Triclinic Au2Al2Se3S from first principles

Au2Al2Se3S was derived from AuAlS2 (C2/c) by replacing 75% of the S by Se in an ordered pattern.

How was it computed?
r2SCAN: meta-GGA DFT (our DFT code), gave the structure
HSE06: hybrid DFT (VASP), at the r2SCAN geometry
PBEsol: plane-wave DFT (our DFT code), relaxed for itself

Computing times, on virtual CPUs of a shared AMD EPYC server
Method | k-points | One run
r2SCAN (our DFT code) | 7×4×7 | 2.6 min on 1 CPU
PBEsol (our DFT code) | 7×4×7 | 1.8 min on 1 CPU
r2SCAN+rVV10 (VASP) | 7×4×7 | not given
rMS-RPBEl (VASP) | 7×4×7 | not given
HSE06 (VASP) | 4×2×4 | not given
DD-RSH-CAM (VASP) | 4×2×4 | not given
One run is the wall time to compute the 8-atom cell from scratch, at fixed geometry with those k-points, plus any analysis of its bands, orbitals and charges, which differs between methods. One run of DD-RSH-CAM (VASP) leaves out the run for its permittivity.

The formation energy's elemental references include the S8 molecule.

Where are the atoms?
data_Au2Al2Se3S
_symmetry_space_group_name_H-M 'P1'
_symmetry_Int_Tables_number 1
_cell_length_a 3.724
_cell_length_b 6.391
_cell_length_c 7.697
_cell_angle_alpha 107.18
_cell_angle_beta 101.89
_cell_angle_gamma 90.28
loop_
_atom_site_label
_atom_site_fract_x
_atom_site_fract_y
_atom_site_fract_z
Al1 0.4981 0.4969 0.506
Al2 0 0.0066 0.5039
Se1 0.3996 0.103 0.3125
Se2 0.6038 0.8984 0.6937
S1 0.0505 0.3932 0.6787
Se3 0.9395 0.6038 0.313
Au1 0.0052 0.4956 0.9897
Au2 0.0034 0.0025 0.0025

What does the calculation predict?
Property | r2SCAN | HSE06 | PBEsol
Band gap (eV) | 1.10 | 1.49 | 0.58
Formation energy (eV/atom) | −0.660 | n/a | −0.541
Volume per atom (Å³) | 21.35 | n/a | 20.91
Mean static permittivity | 12.6 | n/a | n/a
Bulk modulus (GPa) | n/a | n/a | 69
Harmonic-mean electron mass (m_e) | 0.292 | n/a | 0.257

In r2SCAN the gap is indirect; the valence edge is mainly Au d and Se p; the conduction edge is mainly Al s and Au p.

What is known of its stability?
At 0 K, r2SCAN finds no imaginary vibration at the zone centre. Its r2SCAN energy of mixing from AuAlS2 and AuAlSe2 in the C2/c structure is +8 meV/atom.